Relaxed structures: CrCoBr4

In CrCoBr4 at 2 GPa, every Br atom was replaced by Cl or I. Each began in the structure of CrCoBr4, and the atoms and the lattice relaxed at 2 GPa within its symmetry.

CrCoBr4 (Cmmm), at 2 GPa, spin-polarized, relaxed in PBEsol (VASP):
{"group": "Cmmm", "cell": {"a": 8.192, "b": 8.405, "c": 3.753}, "sites": [["Br", "4h", 0.1979, 0, 0.5], ["Br", "4i", 0, 0.3, 0], ["Co", "2a", 0, 0, 0], ["Cr", "2c", 0, 0.5, 0.5]]}

CrCoCl4 (Cmmm), at 2 GPa, spin-polarized, relaxed in PBEsol (VASP):
{"group": "Cmmm", "cell": {"a": 7.708, "b": 7.873, "c": 3.547}, "sites": [["Cl", "4h", 0.1997, 0, 0.5], ["Cl", "4i", 0, 0.2997, 0], ["Co", "2a", 0, 0, 0], ["Cr", "2c", 0, 0.5, 0.5]]}

CrCoI4 (Cmmm), at 2 GPa, spin-polarized, relaxed in PBEsol (VASP):
{"group": "Cmmm", "cell": {"a": 8.802, "b": 9.058, "c": 4.007}, "sites": [["Co", "2a", 0, 0, 0], ["Cr", "2c", 0, 0.5, 0.5], ["I", "4h", 0.1961, 0, 0.5], ["I", "4i", 0, 0.2994, 0]]}
